Relaxed structures: BaAu

The crystal structure of BaAu was changed from Pnma to CsCl type or CuPt type. The composition was held, and the atoms and the lattice relaxed within each structure's symmetry.

BaAu (Pnma), relaxed in r2SCAN (VASP):
{"group": "Pnma", "cell": {"a": 8.354, "b": 4.995, "c": 6.409}, "sites": [["Au", "4c", 0.0385, 0.25, 0.6383], ["Ba", "4c", 0.1854, 0.25, 0.1402]]}

BaAu (Pnma), relaxed in PBEsol (Quantum ESPRESSO):
{"group": "Pnma", "cell": {"a": 8.273, "b": 4.876, "c": 6.33}, "sites": [["Au", "4c", 0.0372, 0.25, 0.6296], ["Ba", "4c", 0.1825, 0.25, 0.135]]}

BaAu (Pnma), relaxed in BEEF-vdW (VASP):
{"group": "Pnma", "cell": {"a": 8.368, "b": 5.172, "c": 6.532}, "sites": [["Au", "4c", 0.0411, 0.25, 0.6524], ["Ba", "4c", 0.1872, 0.25, 0.1473]]}

BaAu (Pm-3m), relaxed in PBEsol (Quantum ESPRESSO):
{"group": "Pm-3m", "cell": {"a": 3.918}, "sites": [["Au", "1b", 0.5, 0.5, 0.5], ["Ba", "1a", 0, 0, 0]]}

BaAu (Pm-3m), relaxed in BEEF-vdW (VASP):
{"group": "Pm-3m", "cell": {"a": 4.059}, "sites": [["Au", "1b", 0.5, 0.5, 0.5], ["Ba", "1a", 0, 0, 0]]}
